Relaxed structures: Sc2TiSnN

The amount of Fe in Sc2TiSnN was varied, by putting it in place of one Sn atom in cells of 40 and 20 atoms. In each cell the atoms and the lattice relaxed.

Sc2TiSnN (P4/mmm), relaxed in r2SCAN+rVV10:
{"group": "P4/mmm", "cell": {"a": 4.482, "c": 4.107}, "sites": [["N", "1b", 0, 0, 0.5], ["Sc", "2e", 0, 0.5, 0.5], ["Sn", "1c", 0.5, 0.5, 0], ["Ti", "1a", 0, 0, 0]]}

Fe substituting for Sn in Sc2TiSnN (P4/mmm), 12.5% Fe, spin-polarized, relaxed in r2SCAN (doubtful: the cells may be in different spin or electronic states, so their differences needn't come from the stated change):
{"group": "I4/mmm", "cell": {"a": 8.969, "c": 16.521}, "sites": [["Fe", "2b", 0, 0, 0.5], ["N", "16m", 0.2498, 0.2498, 0.1252], ["Sc", "16n", 0, 0.243, 0.3806], ["Sc", "16n", 0, 0.2512, 0.1259], ["Sn", "2a", 0, 0, 0], ["Sn", "4c", 0, 0.5, 0], ["Sn", "4d", 0, 0.5, 0.25], ["Sn", "4e", 0, 0, 0.2514], ["Ti", "8f", 0.25, 0.25, 0.25], ["Ti", "8h", 0.2495, 0.2495, 0]]}

Fe substituting for Sn in Sc2TiSnN (P4/mmm), 12.5% Fe, spin-polarized, relaxed in PBEsol:
{"group": "I4/mmm", "cell": {"a": 8.822, "c": 16.447}, "sites": [["Fe", "2b", 0, 0, 0.5], ["N", "16m", 0.2497, 0.2497, 0.3748], ["Sc", "16n", 0, 0.2423, 0.3803], ["Sc", "16n", 0, 0.251, 0.126], ["Sn", "2a", 0, 0, 0], ["Sn", "4c", 0, 0.5, 0], ["Sn", "4d", 0, 0.5, 0.25], ["Sn", "4e", 0, 0, 0.2511], ["Ti", "8f", 0.25, 0.25, 0.25], ["Ti", "8h", 0.2495, 0.2495, 0]]}

Fe substituting for Sn in Sc2TiSnN (P4/mmm), 12.5% Fe, spin-polarized, relaxed in r2SCAN+rVV10 (doubtful: the cells may be in different spin or electronic states, so their differences needn't come from the stated change):
{"group": "I4/mmm", "cell": {"a": 8.942, "c": 16.486}, "sites": [["Fe", "2b", 0, 0, 0.5], ["N", "16m", 0.2498, 0.2498, 0.1251], ["Sc", "16n", 0, 0.2431, 0.3804], ["Sc", "16n", 0, 0.2512, 0.1259], ["Sn", "2a", 0, 0, 0], ["Sn", "4c", 0, 0.5, 0], ["Sn", "4d", 0, 0.5, 0.25], ["Sn", "4e", 0, 0, 0.2514], ["Ti", "8f", 0.25, 0.25, 0.25], ["Ti", "8h", 0.2497, 0.2497, 0]]}

Fe substituting for Sn in Sc2TiSnN (P4/mmm), 12.5% Fe, spin-polarized, relaxed in HSE06 (doubtful):
{"group": "I4/mmm", "cell": {"a": 9.018, "c": 16.389}, "sites": [["Fe", "2b", 0, 0, 0.5], ["N", "16m", 0.25, 0.25, 0.1251], ["Sc", "16n", 0, 0.2444, 0.3796], ["Sc", "16n", 0, 0.251, 0.1253], ["Sn", "2a", 0, 0, 0], ["Sn", "4c", 0, 0.5, 0], ["Sn", "4d", 0, 0.5, 0.25], ["Sn", "4e", 0, 0, 0.2515], ["Ti", "8f", 0.25, 0.25, 0.25], ["Ti", "8h", 0.2497, 0.2497, 0]]}

Fe substituting for Sn in Sc2TiSnN (P4/mmm), 25% Fe, relaxed in r2SCAN (doubtful: the cells may differ in a second way, such as a distortion that only some of them made, so their differences needn't come from the stated change):
{"group": "I4/mmm", "cell": {"a": 8.871, "c": 8.213}, "sites": [["Fe", "2b", 0, 0, 0.5], ["N", "8f", 0.25, 0.25, 0.25], ["Sc", "16n", 0, 0.2375, 0.2811], ["Sn", "2a", 0, 0, 0], ["Sn", "4c", 0, 0.5, 0], ["Ti", "8h", 0.2308, 0.2308, 0]]}

Fe substituting for Sn in Sc2TiSnN (P4/mmm), 25% Fe, relaxed in PBEsol (doubtful: the cells may differ in a second way, such as a distortion that only some of them made, so their differences needn't come from the stated change):
{"group": "I4/mmm", "cell": {"a": 8.792, "c": 8.153}, "sites": [["Fe", "2b", 0, 0, 0.5], ["N", "8f", 0.25, 0.25, 0.25], ["Sc", "16n", 0, 0.2383, 0.2787], ["Sn", "2a", 0, 0, 0], ["Sn", "4c", 0, 0.5, 0], ["Ti", "8h", 0.2318, 0.2318, 0]]}

Fe substituting for Sn in Sc2TiSnN (P4/mmm), 25% Fe, relaxed in r2SCAN+rVV10 (doubtful: the cells may differ in a second way, such as a distortion that only some of them made, so their differences needn't come from the stated change):
{"group": "I4/mmm", "cell": {"a": 8.846, "c": 8.197}, "sites": [["Fe", "2b", 0, 0, 0.5], ["N", "8f", 0.25, 0.25, 0.25], ["Sc", "16n", 0, 0.2376, 0.2809], ["Sn", "2a", 0, 0, 0], ["Sn", "4c", 0, 0.5, 0], ["Ti", "8h", 0.2309, 0.2309, 0]]}

Fe substituting for Sn in Sc2TiSnN (P4/mmm), 25% Fe, relaxed in HSE06 (doubtful: the cells may differ in a second way, such as a distortion that only some of them made, so their differences needn't come from the stated change):
{"group": "I4/mmm", "cell": {"a": 8.859, "c": 8.169}, "sites": [["Fe", "2b", 0, 0, 0.5], ["N", "8f", 0.25, 0.25, 0.25], ["Sc", "16n", 0, 0.2367, 0.283], ["Sn", "2a", 0, 0, 0], ["Sn", "4c", 0, 0.5, 0], ["Ti", "8h", 0.2291, 0.2291, 0]]}
